Relaxed structures: NbN

The outermost plane of Nb on both faces of a (11-20) film of NbN was replaced by Sc, Hf or Ta. The film has 12 atoms in its cell. They relaxed, at the in-plane lattice that an earlier step gave it.

A (11-20) film of NbN, about 9 Å thick, relaxed in PBEsol (Quantum ESPRESSO):
12
Lattice="2.8553 0 0 0 5.0814 0 0 0 20.3344" pbc="T T F"
Nb 1.428 4.336 6.588
N 0 0.716 6.658
Nb 1.428 1.694 7.938
N 0 3.379 7.959
N 0 0.87 9.438
Nb 1.428 4.25 9.437
Nb 1.428 1.709 10.898
N 0 3.411 10.896
N 0 0.838 12.376
Nb 1.428 4.234 12.396
Nb 1.428 1.795 13.747
N 0 3.257 13.677

A (11-20) film of NbN, about 9 Å thick, with Sc for the outermost Nb, relaxed in PBEsol (Quantum ESPRESSO):
12
Lattice="2.8553 0 0 0 5.0814 0 0 0 20.1511" pbc="T T F"
Sc 1.428 4.389 6.416
N 0 0.775 6.607
N 0 3.364 7.838
Nb 1.428 1.669 7.864
Nb 1.428 4.21 9.333
N 0 0.837 9.353
Nb 1.428 1.669 10.818
N 0 3.377 10.798
N 0 0.824 12.313
Nb 1.428 4.21 12.287
N 0 3.316 13.544
Sc 1.428 1.849 13.735

A (11-20) film of NbN, about 9 Å thick, with Hf for the outermost Nb, relaxed in PBEsol (Quantum ESPRESSO):
12
Lattice="2.8553 0 0 0 5.0814 0 0 0 20.1511" pbc="T T F"
Hf 1.428 4.357 6.423
N 0 0.76 6.565
N 0 3.378 7.835
Nb 1.428 1.671 7.872
Nb 1.428 4.229 9.34
N 0 0.848 9.351
Nb 1.428 1.688 10.811
N 0 3.389 10.801
N 0 0.837 12.317
Nb 1.428 4.212 12.279
N 0 3.301 13.586
Hf 1.428 1.817 13.728

A (11-20) film of NbN, about 9 Å thick, with Ta for the outermost Nb, relaxed in PBEsol (Quantum ESPRESSO):
12
Lattice="2.8553 0 0 0 5.0814 0 0 0 20.1511" pbc="T T F"
Ta 1.428 4.338 6.506
N 0 0.702 6.555
Nb 1.428 1.691 7.841
N 0 3.385 7.846
N 0 0.874 9.346
Nb 1.428 4.255 9.349
Nb 1.428 1.714 10.802
N 0 3.414 10.805
N 0 0.844 12.305
Nb 1.428 4.231 12.31
Ta 1.428 1.797 13.645
N 0 3.243 13.596
